Relaxed structures: Ga2Al3NP4

Biaxial strain was applied to Ga2Al3NP4 in the (100) plane. Positive strain is tensile. Indices refer to the conventional cell of the ordered crystal (Cm). The atoms and the rest of the lattice relaxed, so that the only stress is the imposed one.

Ga2Al3NP4 (Cm), -0.5% biaxial strain in the (100) plane, relaxed in PBEsol (VASP):
{"group": "Cm", "cell": {"a": 12.306, "b": 3.687, "c": 9.059, "beta": 120.08}, "sites": [["Al", "2a", 0.1327, 0.5, 0.409], ["Al", "2a", 0.1926, 0, 0.8035], ["Al", "2a", 0.3738, 0, 0.5564], ["Ga", "2a", 0.3098, 0.5, 0.2392], ["Ga", "2a", 0.4941, 0.5, 0.9928], ["N", "2a", 0.3026, 0.5, 0.455], ["P", "2a", 0.0099, 0, 0.2595], ["P", "2a", 0.0882, 0.5, 0.6356], ["P", "2a", 0.2062, 0, 0.0715], ["P", "2a", 0.3901, 0, 0.8274]]}

Ga2Al3NP4 (Cm), -1% biaxial strain in the (100) plane, relaxed in PBEsol (VASP):
{"group": "Cm", "cell": {"a": 12.307, "b": 3.669, "c": 9.014, "beta": 119.72}, "sites": [["Al", "2a", 0.1261, 0.5, 0.4436], ["Al", "2a", 0.3072, 0.5, 0.1966], ["Al", "2a", 0.3671, 0, 0.591], ["Ga", "2a", 0.0057, 0, 0.0072], ["Ga", "2a", 0.19, 0, 0.7612], ["N", "2a", 0.1975, 0, 0.5449], ["P", "2a", 0.11, 0.5, 0.1724], ["P", "2a", 0.2941, 0.5, 0.9285], ["P", "2a", 0.4121, 0, 0.3643], ["P", "2a", 0.4903, 0.5, 0.7403]]}

Ga2Al3NP4 (Cm), -1.5% biaxial strain in the (100) plane, relaxed in PBEsol (VASP):
{"group": "Cm", "cell": {"a": 12.308, "b": 3.65, "c": 8.968, "beta": 119.37}, "sites": [["Al", "2a", 0.1332, 0.5, 0.409], ["Al", "2a", 0.193, 0, 0.8033], ["Al", "2a", 0.374, 0, 0.5563], ["Ga", "2a", 0.3101, 0.5, 0.2384], ["Ga", "2a", 0.4945, 0.5, 0.9928], ["N", "2a", 0.3024, 0.5, 0.4553], ["P", "2a", 0.0096, 0, 0.2599], ["P", "2a", 0.0876, 0.5, 0.6359], ["P", "2a", 0.2056, 0, 0.0714], ["P", "2a", 0.39, 0, 0.8278]]}

Ga2Al3NP4 (Cm), -1.5% biaxial strain in the (100) plane, other dimensions held, relaxed in PBEsol (VASP):
{"group": "Cm", "cell": {"a": 12.259, "b": 3.65, "c": 8.968, "beta": 120.05}, "sites": [["Al", "2a", 0.1334, 0.5, 0.4097], ["Al", "2a", 0.1927, 0, 0.8037], ["Al", "2a", 0.3735, 0, 0.5556], ["Ga", "2a", 0.3106, 0.5, 0.2395], ["Ga", "2a", 0.4942, 0.5, 0.9925], ["N", "2a", 0.303, 0.5, 0.4557], ["P", "2a", 0.0098, 0, 0.2596], ["P", "2a", 0.0874, 0.5, 0.6352], ["P", "2a", 0.206, 0, 0.0718], ["P", "2a", 0.3896, 0, 0.8268]]}
